Relaxed structures: PtS

The amount of Ca in PtS was varied, by putting it in place of one Pt atom (site 3 of 3) in cells of 64, 32 and 16 atoms. In each cell the atoms and the lattice relaxed.

PtS (P42/m), relaxed in r2SCAN+SOC:
{"group": "P4_2/m", "cell": {"a": 6.448, "c": 6.619}, "sites": [["Pt", "2c", 0, 0.5, 0], ["Pt", "2e", 0, 0, 0.25], ["Pt", "4j", 0.2558, 0.529, 0.5], ["S", "8k", 0.1937, 0.3073, 0.2269]]}

PtS (P42/m), relaxed in r2SCANh:
{"group": "P4_2/m", "cell": {"a": 6.435, "c": 6.6}, "sites": [["Pt", "2c", 0, 0.5, 0], ["Pt", "2e", 0, 0, 0.25], ["Pt", "4j", 0.2553, 0.5297, 0.5], ["S", "8k", 0.1936, 0.3073, 0.2269]]}

Ca substituting for Pt (site 3 of 3) in PtS (P42/m), 3.12% Ca, relaxed in HSE06:
64
Lattice="6.4796 6.4271 6.6366 -6.4899 6.4374 -6.6366 -6.4899 6.4374 6.6366" pbc="T T T"
Pt -3.24 6.42 -3.263
Pt -8.173 9.461 -3.31
S -4.524 5.188 -1.801
S -2.002 7.664 -1.765
S -5.267 8.413 -1.49
S -7.741 10.897 -1.508
Pt -0.051 3.2 0
Pt -3.07 4.787 0
Pt -3.464 8.083 0
Pt -6.515 9.65 0
Pt -3.013 11.208 0
Pt -9.531 11.274 0
S -1.28 4.451 1.499
S -5.267 8.413 1.49
S 1.259 8.409 1.499
S -7.741 10.897 1.508
S -1.248 10.877 1.486
S 1.102 1.985 1.607
Pt -0.008 6.427 1.627
Pt -6.413 12.828 1.739
Pt -0.063 12.862 1.704
S -4.524 5.188 1.801
S -2.002 7.664 1.765
S -4.44 11.595 1.797
S -10.984 11.665 1.825
S -2.035 14.102 1.827
S -8.338 14.029 1.978
Pt -3.24 6.42 3.263
Pt -1.618 9.422 3.257
Pt -8.173 9.461 3.31
Pt -4.897 9.846 3.281
Pt 1.651 9.849 3.32
Pt -3.253 12.853 3.321
Pt 1.593 3.408 3.355
Pt -8.108 15.859 3.38
S -1.848 7.592 4.658
S -4.494 5.228 4.811
S 2.05 5.157 4.839
S 4.455 7.664 4.81
S -4.52 11.625 4.812
S -2.018 14.108 4.824
Pt 0.077 6.391 4.898
S -5.388 8.423 5.029
Pt -6.498 12.864 5.009
Pt -0.028 12.858 4.985
S 1.26 8.401 5.126
S -7.769 10.889 5.138
S -1.262 10.864 5.12
S -5.231 14.846 5.137
S -7.738 17.314 5.15
Pt 3.031 8.065 6.637
Ca -3.275 8.537 6.637
Pt -0.03 9.614 6.637
Pt -3.046 11.315 6.637
Pt -3.451 14.503 6.637
Pt -6.474 16.087 6.637
S 1.26 8.401 8.147
S -1.262 10.864 8.154
Pt -0.028 12.858 8.288
S -2.018 14.108 8.449
S -4.52 11.625 8.461
Pt 1.651 9.849 9.953
Pt -3.253 12.853 9.953
Pt -0.063 12.862 11.569

Ca substituting for Pt (site 3 of 3) in PtS (P42/m), 3.12% Ca, relaxed in PBEsol:
64
Lattice="6.4381 6.4054 6.6033 -6.4458 6.413 -6.6033 -6.4458 6.413 6.6033" pbc="T T T"
Pt -8.123 9.448 -3.296
Pt -3.224 6.386 -3.248
S -4.498 5.152 -1.791
S -1.987 7.643 -1.763
S -5.221 8.376 -1.487
S -7.695 10.859 -1.502
Pt -0.03 3.178 0
Pt -3.063 4.753 0
Pt -3.42 8.068 0
Pt -6.47 9.612 0
Pt -9.487 11.21 0
Pt -3.015 11.156 0
S -1.267 4.436 1.489
S -5.221 8.376 1.487
S 1.257 8.37 1.493
S -1.246 10.839 1.485
S -7.695 10.859 1.502
S 1.129 1.954 1.587
Pt -0.01 6.406 1.622
Pt -6.374 12.777 1.74
Pt -0.056 12.808 1.699
S -4.498 5.152 1.791
S -1.987 7.643 1.763
S -4.419 11.542 1.793
S -10.917 11.6 1.816
S -2.008 14.061 1.813
S -8.294 13.976 1.956
Pt -3.224 6.386 3.248
Pt 1.591 3.377 3.329
Pt 3.216 6.399 3.303
Pt -8.123 9.448 3.296
Pt -1.62 9.408 3.254
Pt -4.855 9.79 3.274
Pt 1.647 9.786 3.304
Pt -3.229 12.813 3.3
Pt -8.065 15.821 3.349
S -1.848 7.563 4.648
S 2.027 5.129 4.811
S -4.471 5.187 4.787
S 4.438 7.648 4.79
S -4.497 11.588 4.784
S -1.992 14.07 4.794
Pt 0.072 6.364 4.863
Pt -0.02 12.813 4.949
S -5.316 8.367 5.016
Pt -6.456 12.819 4.981
S 1.252 8.36 5.101
S -7.713 10.849 5.114
S -1.26 10.845 5.091
S -5.189 14.783 5.11
S -7.692 17.253 5.118
Pt 3.03 8.042 6.603
Ca -3.209 8.6 6.603
Pt -0.039 9.581 6.603
Pt -3.041 11.332 6.603
Pt -3.404 14.453 6.603
Pt -6.43 16.023 6.603
S 1.252 8.36 8.105
S -1.26 10.845 8.116
Pt -0.02 12.813 8.258
S -4.497 11.588 8.422
S -1.992 14.07 8.413
Pt 1.647 9.786 9.903
Pt -0.056 12.808 11.507

Ca substituting for Pt (site 3 of 3) in PtS (P42/m), 3.12% Ca, relaxed in r2SCAN:
64
Lattice="6.4941 6.4479 6.6537 -6.5056 6.4594 -6.6537 -6.5056 6.4594 6.6537" pbc="T T T"
Pt -3.25 6.438 -3.269
Pt -8.198 9.5 -3.319
S -4.534 5.202 -1.803
S -2.01 7.69 -1.767
S -5.279 8.441 -1.498
S -7.76 10.931 -1.515
Pt -0.04 3.204 0
Pt -3.082 4.794 0
Pt -3.467 8.119 0
Pt -6.531 9.681 0
Pt -3.03 11.239 0
Pt -9.56 11.308 0
S -1.278 4.462 1.503
S -5.279 8.441 1.498
S 1.26 8.437 1.506
S -7.76 10.931 1.515
S -1.253 10.913 1.496
S 1.123 1.982 1.606
Pt -0.01 6.449 1.631
Pt -6.433 12.87 1.748
Pt -0.063 12.904 1.709
S -4.534 5.202 1.803
S -2.01 7.69 1.767
S -4.456 11.631 1.801
S -11.01 11.701 1.828
S -2.04 14.149 1.827
S -8.367 14.072 1.977
Pt -3.25 6.438 3.269
Pt 3.242 6.439 3.327
Pt -8.198 9.5 3.319
Pt -1.628 9.458 3.269
Pt -4.906 9.871 3.293
Pt 1.657 9.872 3.329
Pt -3.263 12.898 3.327
Pt 1.599 3.411 3.36
Pt -8.134 15.917 3.384
S -1.861 7.613 4.677
S -4.504 5.242 4.826
S 4.466 7.69 4.827
S -4.535 11.67 4.824
S -2.024 14.157 4.836
S 2.05 5.172 4.853
Pt 0.073 6.41 4.906
S -5.383 8.441 5.048
Pt -6.516 12.909 5.023
Pt -0.027 12.901 4.993
S 1.259 8.426 5.137
S -1.267 10.905 5.129
S -5.246 14.896 5.148
S -7.784 10.921 5.15
S -7.758 17.372 5.158
Pt 3.042 8.094 6.654
Ca -3.259 8.615 6.654
Pt -0.037 9.646 6.654
Pt -3.063 11.373 6.654
Pt -3.454 14.554 6.654
Pt -6.491 16.141 6.654
S 1.259 8.426 8.17
S -1.267 10.905 8.179
Pt -0.027 12.901 8.314
S -4.535 11.67 8.484
S -2.024 14.157 8.471
Pt 1.657 9.872 9.978
Pt -0.063 12.904 11.599

Ca substituting for Pt (site 3 of 3) in PtS (P42/m), 3.12% Ca, relaxed in r2SCAN+SOC:
64
Lattice="6.4913 6.4456 6.6561 -6.503 6.4573 -6.6561 -6.503 6.4573 6.6561" pbc="T T T"
Pt -3.248 6.436 -3.27
Pt -8.197 9.498 -3.32
S -4.532 5.2 -1.804
S -2.01 7.688 -1.767
S -5.277 8.439 -1.498
S -7.757 10.927 -1.516
Pt -0.041 3.203 0
Pt -3.081 4.79 0
Pt -3.466 8.118 0
Pt -6.529 9.677 0
Pt -3.029 11.234 0
Pt -9.557 11.3 0
S -1.278 4.46 1.504
S -5.277 8.439 1.498
S 1.26 8.435 1.506
S -7.757 10.927 1.516
S -1.252 10.908 1.496
S 1.121 1.981 1.606
Pt -0.01 6.447 1.631
Pt -0.063 12.898 1.71
S -4.532 5.2 1.804
S -2.01 7.688 1.767
S -4.454 11.627 1.802
S -11.004 11.697 1.829
Pt -6.43 12.865 1.75
S -2.04 14.144 1.828
S -8.364 14.068 1.978
Pt -3.248 6.436 3.27
Pt 3.24 6.436 3.328
Pt -8.197 9.498 3.32
Pt -1.628 9.456 3.271
Pt -4.904 9.868 3.295
Pt 1.658 9.868 3.33
Pt -3.263 12.894 3.328
Pt 1.599 3.411 3.361
Pt -8.131 15.913 3.385
S -1.861 7.611 4.678
S -4.501 5.24 4.827
S 4.463 7.687 4.828
S -4.533 11.666 4.826
S -2.024 14.152 4.837
S 2.049 5.169 4.854
Pt 0.073 6.408 4.906
S -5.382 8.439 5.05
Pt -6.513 12.904 5.025
Pt -0.027 12.896 4.994
S 1.258 8.424 5.14
S -1.267 10.902 5.131
S -7.781 10.917 5.152
S -5.243 14.892 5.15
S -7.755 17.366 5.16
Pt 3.041 8.093 6.656
Ca -3.258 8.612 6.656
Pt -0.037 9.643 6.656
Pt -3.061 11.373 6.656
Pt -3.452 14.549 6.656
Pt -6.488 16.136 6.656
S 1.258 8.424 8.173
S -1.267 10.902 8.181
Pt -0.027 12.896 8.318
S -4.533 11.666 8.486
S -2.024 14.152 8.475
Pt 1.658 9.868 9.982
Pt -0.063 12.898 11.602

Ca substituting for Pt (site 3 of 3) in PtS (P42/m), 3.12% Ca, relaxed in r2SCANh:
64
Lattice="6.4812 6.4297 6.6382 -6.4908 6.4394 -6.6382 -6.4908 6.4394 6.6382" pbc="T T T"
Pt -3.243 6.42 -3.263
Pt -8.176 9.468 -3.311
S -4.524 5.189 -1.799
S -2.005 7.666 -1.764
S -5.268 8.417 -1.493
S -7.741 10.899 -1.512
Pt -0.044 3.198 0
Pt -3.072 4.785 0
Pt -3.462 8.089 0
Pt -6.516 9.653 0
Pt -3.016 11.209 0
Pt -9.534 11.281 0
S -1.276 4.449 1.5
S -5.268 8.417 1.493
S 1.258 8.413 1.502
S -7.741 10.899 1.512
S -1.248 10.88 1.49
S 1.112 1.981 1.605
Pt -0.01 6.43 1.629
Pt -6.415 12.832 1.742
Pt -0.062 12.867 1.701
S -4.524 5.189 1.799
S -2.005 7.666 1.764
S -4.441 11.598 1.795
S -10.985 11.668 1.823
S -2.035 14.106 1.823
S -8.344 14.03 1.974
Pt -3.243 6.42 3.263
Pt 3.238 6.419 3.319
Pt -1.62 9.426 3.259
Pt -8.176 9.468 3.311
Pt -4.895 9.845 3.283
Pt 1.651 9.848 3.322
Pt -3.253 12.859 3.32
Pt 1.596 3.406 3.355
Pt -8.111 15.866 3.379
S -1.853 7.591 4.664
S -4.494 5.228 4.815
S 2.05 5.158 4.843
S 4.456 7.667 4.815
S -4.521 11.632 4.813
S -2.018 14.114 4.826
Pt 0.076 6.392 4.896
S -5.379 8.42 5.033
Pt -6.5 12.869 5.009
Pt -0.026 12.862 4.986
S 1.258 8.403 5.125
S -7.767 10.889 5.138
S -1.261 10.869 5.118
S -5.233 14.852 5.136
S -7.738 17.32 5.148
Pt 3.034 8.067 6.638
Ca -3.263 8.568 6.638
Pt -0.032 9.617 6.638
Pt -3.05 11.329 6.638
Pt -3.449 14.508 6.638
Pt -6.475 16.092 6.638
S 1.258 8.403 8.151
S -1.261 10.869 8.159
Pt -0.026 12.862 8.291
S -4.521 11.632 8.463
S -2.018 14.114 8.451
Pt 1.651 9.848 9.955
Pt -0.062 12.867 11.575

Ca substituting for Pt (site 3 of 3) in PtS (P42/m), 6.25% Ca, relaxed in HSE06:
32
Lattice="6.5327 6.4101 0 6.5591 -6.4365 0 0.0132 -6.4233 -6.6831" pbc="T T T"
S 5.294 -8.389 -5.181
S 7.82 -4.467 -5.177
S 5.285 -2.039 -5.164
S 1.111 -4.436 -5.065
Pt 6.5 -0.034 -4.998
S 8.579 -7.713 -4.863
Pt 6.616 -6.467 -4.945
S 11.066 -5.233 -4.896
S 8.573 -1.221 -4.861
S 4.687 -5.267 -4.683
Pt 9.844 -6.471 -3.392
Pt 11.447 -3.456 -3.403
Pt 8.169 -3.025 -3.384
Pt 4.901 -3.443 -3.28
Pt 1.623 -3.012 -3.299
Pt 9.83 -0.048 -3.291
S 4.673 1.156 -2
S 4.52 -5.22 -1.787
S 8.566 -1.29 -1.82
S 2.027 -1.208 -1.822
Pt 6.513 -6.457 -1.685
Pt 6.603 -0.043 -1.738
S 7.657 -4.449 -1.618
S 11.831 -2.053 -1.519
S 5.28 -1.966 -1.502
S 7.807 1.956 -1.506
Pt 6.502 -3.223 0
Pt 3.49 -1.581 0
Pt 10.045 -1.622 0
Pt 9.604 1.614 0
Ca 3.214 2.021 0
Pt 6.512 3.148 0

Ca substituting for Pt (site 3 of 3) in PtS (P42/m), 6.25% Ca, relaxed in PBEsol:
32
Lattice="6.4865 6.4019 0 6.5044 -6.4199 0 0.0089 -6.4109 -6.6372" pbc="T T T"
S 5.249 -8.378 -5.14
S 7.754 -4.466 -5.139
S 5.236 -2.01 -5.123
S 1.133 -4.454 -5.041
Pt 6.457 -0.036 -4.95
Pt 6.553 -6.454 -4.896
S 10.984 -5.206 -4.851
S 8.494 -7.694 -4.824
S 8.5 -1.239 -4.828
S 4.632 -5.253 -4.67
Pt 9.755 -6.456 -3.361
Pt 11.343 -3.422 -3.365
Pt 8.11 -3.042 -3.354
Pt 4.847 -3.413 -3.272
Pt 1.615 -3.033 -3.283
Pt 9.746 -0.046 -3.277
S 4.623 1.158 -1.967
S 4.489 -5.197 -1.787
S 8.485 -1.283 -1.813
S 2.005 -1.23 -1.809
Pt 6.466 -6.447 -1.687
Pt 6.544 -0.043 -1.741
S 7.628 -4.463 -1.596
S 5.24 -1.967 -1.498
S 11.732 -2.019 -1.514
S 7.745 1.945 -1.499
Pt 6.467 -3.232 0
Pt 3.447 -1.608 0
Pt 9.949 -1.552 0
Pt 9.548 1.62 0
Ca 3.233 2.135 0
Pt 6.452 3.147 0

Ca substituting for Pt (site 3 of 3) in PtS (P42/m), 6.25% Ca, relaxed in r2SCAN:
32
Lattice="6.5439 6.4338 0 6.5716 -6.4617 0 0.0139 -6.4477 -6.6962" pbc="T T T"
S 5.308 -8.431 -5.186
S 7.829 -4.486 -5.183
S 5.294 -2.04 -5.169
S 1.133 -4.465 -5.081
Pt 6.515 -0.035 -5.005
S 8.588 -7.739 -4.872
Pt 6.623 -6.494 -4.948
S 11.085 -5.253 -4.905
S 8.589 -1.235 -4.873
S 4.686 -5.292 -4.702
Pt 9.858 -6.499 -3.397
Pt 11.46 -3.466 -3.403
Pt 8.187 -3.049 -3.388
Pt 4.903 -3.452 -3.293
Pt 1.629 -3.035 -3.309
Pt 9.844 -0.051 -3.299
S 4.672 1.155 -1.994
S 4.527 -5.239 -1.791
S 8.575 -1.291 -1.824
S 2.031 -1.221 -1.823
Pt 6.529 -6.483 -1.691
Pt 6.609 -0.047 -1.749
S 7.69 -4.479 -1.615
S 11.852 -2.054 -1.527
S 5.294 -1.984 -1.51
S 7.815 1.962 -1.513
Pt 6.525 -3.247 0
Pt 3.492 -1.6 0
Pt 10.054 -1.606 0
Pt 9.625 1.622 0
Ca 3.245 2.09 0
Pt 6.518 3.161 0

Ca substituting for Pt (site 3 of 3) in PtS (P42/m), 6.25% Ca, relaxed in r2SCAN+SOC:
32
Lattice="6.5409 6.4322 0 6.5688 -6.4602 0 0.0139 -6.4462 -6.6985" pbc="T T T"
S 5.307 -8.431 -5.188
S 7.825 -4.485 -5.186
S 5.291 -2.039 -5.171
S 1.131 -4.463 -5.083
Pt 6.512 -0.036 -5.006
S 8.586 -7.737 -4.873
Pt 6.621 -6.493 -4.947
S 11.079 -5.251 -4.907
S 8.586 -1.236 -4.874
S 4.684 -5.291 -4.704
Pt 9.854 -6.497 -3.397
Pt 11.455 -3.464 -3.404
Pt 8.184 -3.048 -3.389
Pt 4.9 -3.45 -3.294
Pt 1.629 -3.034 -3.31
Pt 9.84 -0.051 -3.301
S 4.67 1.156 -1.995
S 4.524 -5.237 -1.792
S 8.572 -1.29 -1.826
S 2.031 -1.222 -1.824
Pt 6.607 -0.047 -1.752
Pt 6.526 -6.483 -1.693
S 7.686 -4.477 -1.616
S 11.846 -2.053 -1.527
S 5.293 -1.985 -1.511
S 7.811 1.961 -1.513
Pt 6.522 -3.247 0
Pt 3.491 -1.604 0
Pt 10.05 -1.601 0
Pt 9.62 1.623 0
Ca 3.243 2.09 0
Pt 6.515 3.161 0

Ca substituting for Pt (site 3 of 3) in PtS (P42/m), 6.25% Ca, relaxed in r2SCANh:
32
Lattice="6.5332 6.4154 0 6.5599 -6.4422 0 0.0134 -6.4288 -6.6835" pbc="T T T"
S 5.297 -8.403 -5.178
S 7.818 -4.471 -5.175
S 5.286 -2.038 -5.16
S 1.122 -4.446 -5.068
Pt 6.501 -0.034 -4.997
S 8.577 -7.717 -4.864
Pt 6.614 -6.474 -4.943
S 11.065 -5.237 -4.897
S 8.574 -1.226 -4.864
S 4.681 -5.276 -4.69
Pt 9.842 -6.478 -3.391
Pt 11.443 -3.459 -3.4
Pt 8.172 -3.034 -3.383
Pt 4.896 -3.445 -3.284
Pt 1.626 -3.02 -3.301
Pt 9.829 -0.049 -3.292
S 4.668 1.153 -1.994
S 4.519 -5.224 -1.786
S 8.564 -1.288 -1.819
S 2.028 -1.212 -1.82
Pt 6.515 -6.463 -1.686
Pt 6.6 -0.045 -1.74
S 7.669 -4.46 -1.616
S 11.832 -2.052 -1.523
S 5.284 -1.974 -1.506
S 7.804 1.958 -1.509
Pt 6.509 -3.232 0
Pt 3.489 -1.587 0
Pt 10.043 -1.614 0
Pt 9.606 1.617 0
Ca 3.228 2.058 0
Pt 6.511 3.152 0

Ca substituting for Pt (site 3 of 3) in PtS (P42/m), 12.5% Ca, relaxed in HSE06:
16
Lattice="6.6775 -0.0627 0 -0.0625 6.4363 0 0 0 6.7451" pbc="T T T"
Ca 3.253 2.098 0
Pt 6.559 3.105 0
Pt 3.538 4.857 0
S 5.339 4.354 1.526
S 1.103 1.989 1.619
S 2.016 5.195 1.826
Pt -0.049 6.382 1.768
S 4.741 1.063 1.944
Pt 4.983 2.88 3.373
Pt 1.544 3.427 3.373
Pt 3.312 6.342 3.373
S 4.741 1.063 4.801
S 2.016 5.195 4.92
Pt -0.049 6.382 4.977
S 1.103 1.989 5.126
S 5.339 4.354 5.219

Ca substituting for Pt (site 3 of 3) in PtS (P42/m), 12.5% Ca, relaxed in PBEsol:
16
Lattice="6.6166 -0.0594 0 -0.0588 6.433 0 0 0 6.6799" pbc="T T T"
Ca 3.26 2.169 0
Pt 6.503 3.094 0
Pt 3.492 4.885 0
S 5.293 4.362 1.522
S 1.113 1.961 1.596
S 1.986 5.18 1.812
Pt -0.044 6.369 1.776
S 4.691 1.069 1.917
Pt 4.92 2.904 3.34
Pt 1.542 3.396 3.34
Pt 3.27 6.338 3.34
S 4.691 1.069 4.763
S 1.986 5.18 4.867
Pt -0.044 6.369 4.904
S 1.113 1.961 5.084
S 5.293 4.362 5.158

Ca substituting for Pt (site 3 of 3) in PtS (P42/m), 12.5% Ca, relaxed in r2SCAN:
16
Lattice="6.6822 -0.0641 0 -0.0637 6.463 0 0 0 6.7516" pbc="T T T"
Ca 3.277 2.152 0
Pt 6.568 3.111 0
Pt 3.531 4.89 0
S 5.346 4.37 1.535
S 1.117 1.985 1.617
S 2.009 5.214 1.828
Pt -0.052 6.407 1.778
S 4.735 1.064 1.939
Pt 4.975 2.896 3.376
Pt 1.549 3.425 3.376
Pt 3.304 6.366 3.376
S 4.735 1.064 4.812
S 2.009 5.214 4.923
Pt -0.052 6.407 4.973
S 1.117 1.985 5.135
S 5.346 4.37 5.216

Ca substituting for Pt (site 3 of 3) in PtS (P42/m), 12.5% Ca, relaxed in r2SCAN+SOC:
16
Lattice="6.6801 -0.0639 0 -0.0635 6.4618 0 0 0 6.7535" pbc="T T T"
Ca 3.273 2.149 0
Pt 6.566 3.11 0
Pt 3.532 4.89 0
S 5.345 4.369 1.536
S 1.115 1.985 1.617
S 2.009 5.213 1.83
Pt -0.051 6.404 1.783
S 4.732 1.065 1.939
Pt 4.973 2.897 3.377
Pt 1.55 3.426 3.377
Pt 3.303 6.365 3.377
S 4.732 1.065 4.814
S 2.009 5.213 4.924
Pt -0.051 6.404 4.971
S 1.115 1.985 5.136
S 5.345 4.369 5.218

Ca substituting for Pt (site 3 of 3) in PtS (P42/m), 12.5% Ca, relaxed in r2SCANh:
16
Lattice="6.6728 -0.0607 0 -0.0605 6.4423 0 0 0 6.7412" pbc="T T T"
Ca 3.263 2.133 0
Pt 6.56 3.107 0
Pt 3.534 4.871 0
S 5.339 4.359 1.53
S 1.111 1.983 1.617
S 2.012 5.199 1.824
Pt -0.049 6.387 1.77
S 4.73 1.064 1.938
Pt 4.972 2.886 3.371
Pt 1.55 3.421 3.371
Pt 3.305 6.348 3.371
S 4.73 1.064 4.803
S 2.012 5.199 4.918
Pt -0.049 6.387 4.972
S 1.111 1.983 5.124
S 5.339 4.359 5.211
